Relaxed structures: NbCr

One point defect at a time was put into NbCr: Cr vacancy; Nb vacancy; Cr-on-Nb antisite. The perfect cell has 32 atoms. Its lattice was held, and the atoms relaxed.

NbCr (Pm-3m), relaxed in PBEsol:
{"group": "Pm-3m", "cell": {"a": 3.062}, "sites": [["Cr", "1b", 0.5, 0.5, 0.5], ["Nb", "1a", 0, 0, 0]]}

NbCr (Pm-3m), relaxed in r2SCAN+rVV10:
{"group": "Pm-3m", "cell": {"a": 3.078}, "sites": [["Cr", "1b", 0.5, 0.5, 0.5], ["Nb", "1a", 0, 0, 0]]}

A neutral Cr vacancy in NbCr (Pm-3m), 32-atom cell, relaxed in r2SCAN:
{"group": "Fm-3m", "cell": {"a": 12.343}, "sites": [["Cr", "4a", 0, 0, 0], ["Cr", "8c", 0.25, 0.25, 0.25], ["Cr", "24d", 0, 0.25, 0.25], ["Cr", "24e", 0, 0, 0.2472], ["Nb", "32f", 0.1224, 0.1224, 0.3776], ["Nb", "32f", 0.1262, 0.1262, 0.1262]]}

A neutral Cr vacancy in NbCr (Pm-3m), 32-atom cell, relaxed in PBEsol:
{"group": "Fm-3m", "cell": {"a": 12.249}, "sites": [["Cr", "4a", 0, 0, 0], ["Cr", "8c", 0.25, 0.25, 0.25], ["Cr", "24d", 0, 0.25, 0.25], ["Cr", "24e", 0, 0, 0.2472], ["Nb", "32f", 0.1223, 0.1223, 0.3777], ["Nb", "32f", 0.1262, 0.1262, 0.1262]]}

A neutral Cr vacancy in NbCr (Pm-3m), 32-atom cell, relaxed in r2SCAN+rVV10:
{"group": "Fm-3m", "cell": {"a": 12.313}, "sites": [["Cr", "4a", 0, 0, 0], ["Cr", "8c", 0.25, 0.25, 0.25], ["Cr", "24d", 0, 0.25, 0.25], ["Cr", "24e", 0, 0, 0.2471], ["Nb", "32f", 0.1223, 0.1223, 0.3777], ["Nb", "32f", 0.1262, 0.1262, 0.1262]]}

A neutral Nb vacancy in NbCr (Pm-3m), 32-atom cell, relaxed in r2SCAN:
{"group": "Fm-3m", "cell": {"a": 12.343}, "sites": [["Cr", "32f", 0.1239, 0.1239, 0.1239], ["Cr", "32f", 0.1256, 0.1256, 0.3744], ["Nb", "4b", 0, 0, 0.5], ["Nb", "8c", 0.25, 0.25, 0.25], ["Nb", "24d", 0, 0.25, 0.25], ["Nb", "24e", 0, 0, 0.2469]]}

A neutral Nb vacancy in NbCr (Pm-3m), 32-atom cell, relaxed in PBEsol:
{"group": "Fm-3m", "cell": {"a": 12.249}, "sites": [["Cr", "32f", 0.1247, 0.1247, 0.1247], ["Cr", "32f", 0.1253, 0.1253, 0.3747], ["Nb", "4b", 0, 0, 0.5], ["Nb", "8c", 0.25, 0.25, 0.25], ["Nb", "24d", 0, 0.25, 0.25], ["Nb", "24e", 0, 0, 0.2463]]}

A neutral Nb vacancy in NbCr (Pm-3m), 32-atom cell, relaxed in r2SCAN+rVV10:
{"group": "Fm-3m", "cell": {"a": 12.313}, "sites": [["Cr", "32f", 0.1238, 0.1238, 0.1238], ["Cr", "32f", 0.1256, 0.1256, 0.3744], ["Nb", "4b", 0, 0, 0.5], ["Nb", "8c", 0.25, 0.25, 0.25], ["Nb", "24d", 0, 0.25, 0.25], ["Nb", "24e", 0, 0, 0.2468]]}

A neutral Cr-on-Nb antisite in NbCr (Pm-3m), 32-atom cell, relaxed in r2SCAN:
{"group": "Fm-3m", "cell": {"a": 12.343}, "sites": [["Cr", "4a", 0, 0, 0], ["Cr", "32f", 0.1221, 0.1221, 0.1221], ["Cr", "32f", 0.1255, 0.1255, 0.3745], ["Nb", "4b", 0, 0, 0.5], ["Nb", "8c", 0.25, 0.25, 0.25], ["Nb", "24d", 0, 0.25, 0.25], ["Nb", "24e", 0, 0, 0.2475]]}

A neutral Cr-on-Nb antisite in NbCr (Pm-3m), 32-atom cell, relaxed in PBEsol:
{"group": "Fm-3m", "cell": {"a": 12.249}, "sites": [["Cr", "4a", 0, 0, 0], ["Cr", "32f", 0.1223, 0.1223, 0.1223], ["Cr", "32f", 0.1255, 0.1255, 0.3745], ["Nb", "4b", 0, 0, 0.5], ["Nb", "8c", 0.25, 0.25, 0.25], ["Nb", "24d", 0, 0.25, 0.25], ["Nb", "24e", 0, 0, 0.2473]]}

A neutral Cr-on-Nb antisite in NbCr (Pm-3m), 32-atom cell, relaxed in r2SCAN+rVV10:
{"group": "Fm-3m", "cell": {"a": 12.313}, "sites": [["Cr", "4a", 0, 0, 0], ["Cr", "32f", 0.1221, 0.1221, 0.1221], ["Cr", "32f", 0.1255, 0.1255, 0.3745], ["Nb", "4b", 0, 0, 0.5], ["Nb", "8c", 0.25, 0.25, 0.25], ["Nb", "24d", 0, 0.25, 0.25], ["Nb", "24e", 0, 0, 0.2475]]}
